Relaxed structures from a DFT study of SnO2 (P42/mnm) with Hf on 3.12% of the Sn sites (8.6×10²⁰ cm⁻³); periodic array of neutral dopants, at the undoped r2SCAN lattice

They can include metastable forms, forms that only their symmetry keeps from distorting, and reference structures, such as a clean host or a free molecule. Many lattices were held, and may come from another functional.

A doped cell (1 Hf, 64 O and 31 Sn atoms), relaxed in r2SCAN on the undoped crystal's lattice:
96
Lattice="9.5187 0 6.4018 0 9.5187 6.4018 -9.5187 0 6.4018" pbc="T T T"
Hf 0 0 0
O -0.928 0.928 1.604
Sn -4.759 0 3.201
Sn 0 0 3.206
Sn 4.759 0 3.201
O 1.455 1.455 3.196
Sn 0 4.759 3.201
O -5.685 0.923 4.802
O -0.925 0.925 4.803
O 3.834 0.924 4.801
Sn -2.381 2.381 4.802
Sn 2.379 2.379 4.801
O 0.924 3.834 4.801
O -0.923 5.685 4.802
Sn 0 0 6.402
Sn 4.759 0.001 6.402
O -8.057 1.462 6.402
O -3.305 1.456 6.402
O 1.455 1.455 6.402
O 6.216 1.455 6.402
O -6.208 3.311 6.402
O -1.456 3.305 6.402
O 3.304 3.304 6.402
Sn -4.759 4.759 6.402
Sn 0.001 4.759 6.402
Sn 4.759 4.759 6.402
O -3.311 6.208 6.402
O 1.455 6.216 6.402
O -1.462 8.057 6.402
O -5.685 0.923 8.001
O -0.925 0.925 8
O 3.834 0.924 8.002
Sn -7.133 2.386 7.999
Sn -2.381 2.381 8.002
Sn 2.379 2.379 8.003
Sn 7.138 2.38 8.007
O -3.835 3.835 8.004
O 0.924 3.834 8.002
O 5.683 3.835 8.002
O -5.684 5.684 8.004
O -0.923 5.685 8.001
O 3.835 5.683 8.002
Sn -2.386 7.133 7.999
Sn 2.38 7.138 8.007
O 0.928 8.591 8.006
Sn 0 0 9.597
O -3.309 1.458 9.601
O 1.455 1.455 9.607
O 6.21 1.458 9.605
O -6.215 3.304 9.603
O -1.458 3.309 9.601
O 3.304 3.304 9.602
O 8.061 3.309 9.605
Sn -4.759 4.759 9.603
Sn 0 4.759 9.603
Sn 4.759 4.759 9.603
O -8.061 6.21 9.601
O -3.304 6.215 9.603
O 1.458 6.21 9.605
O 6.215 6.215 9.602
O -6.21 8.061 9.601
O -1.455 8.064 9.598
O 3.309 8.061 9.605
O -0.928 0.928 11.199
Sn -2.38 2.38 11.199
Sn 2.386 2.386 11.206
O -3.835 3.835 11.203
O 0.923 3.833 11.204
O 5.684 3.835 11.202
O -5.683 5.683 11.203
O -0.924 5.685 11.203
O 3.835 5.684 11.202
Sn -7.138 7.138 11.199
Sn -2.379 7.14 11.203
Sn 2.381 7.138 11.203
Sn 7.133 7.133 11.206
O -3.834 8.595 11.203
O 0.925 8.594 11.205
O 5.685 8.596 11.204
O -1.455 3.302 12.804
Sn -0.001 4.76 12.804
O -3.304 6.215 12.804
O 1.456 6.214 12.804
O -6.216 8.064 12.804
O -1.455 8.064 12.804
O 3.305 8.063 12.804
Sn -4.759 9.518 12.804
O 0.923 3.833 14.403
O -0.924 5.685 14.404
Sn -2.379 7.14 14.405
Sn 2.381 7.138 14.404
O -3.834 8.595 14.404
O 0.925 8.594 14.402
O 5.685 8.596 14.403
O -1.455 8.064 16.009
O 0.928 8.591 17.601
